Relaxed structures: Sc2InAlO6

In Sc2InAlO6, a fraction x of the Sc atoms was replaced by Ga. Every composition used one cell of 10 atoms with 2 of these sites, and the atoms and the lattice relaxed.

Sc2InAlO6 (Cm), relaxed in PBEsol (VASP):
{"group": "Cm", "cell": {"a": 12.871, "b": 3.208, "c": 6.164, "beta": 103.9}, "sites": [["Al", "2a", 0.4066, 0.5, 0.2046], ["In", "2a", 0.3461, 0, 0.6815], ["O", "2a", 0.013, 0.5, 0.7481], ["O", "2a", 0.1608, 0, 0.1198], ["O", "2a", 0.174, 0, 0.554], ["O", "2a", 0.3314, 0.5, 0.4197], ["O", "2a", 0.337, 0.5, 0.9137], ["O", "2a", 0.4792, 0, 0.2448], ["Sc", "2a", 0.0998, 0, 0.8002], ["Sc", "2a", 0.152, 0.5, 0.3136]]}

ScGaInAlO6 (Cm), relaxed in PBEsol (VASP):
{"group": "Cm", "cell": {"a": 12.815, "b": 3.171, "c": 5.945, "beta": 101.95}, "sites": [["Al", "2a", 0.4122, 0.5, 0.2107], ["Ga", "2a", 0.092, 0, 0.7929], ["In", "2a", 0.3459, 0, 0.6873], ["O", "2a", 0.0159, 0.5, 0.7457], ["O", "2a", 0.1559, 0, 0.0983], ["O", "2a", 0.1705, 0, 0.5635], ["O", "2a", 0.3288, 0.5, 0.4202], ["O", "2a", 0.3436, 0.5, 0.9207], ["O", "2a", 0.4832, 0, 0.2517], ["Sc", "2a", 0.152, 0.5, 0.309]]}
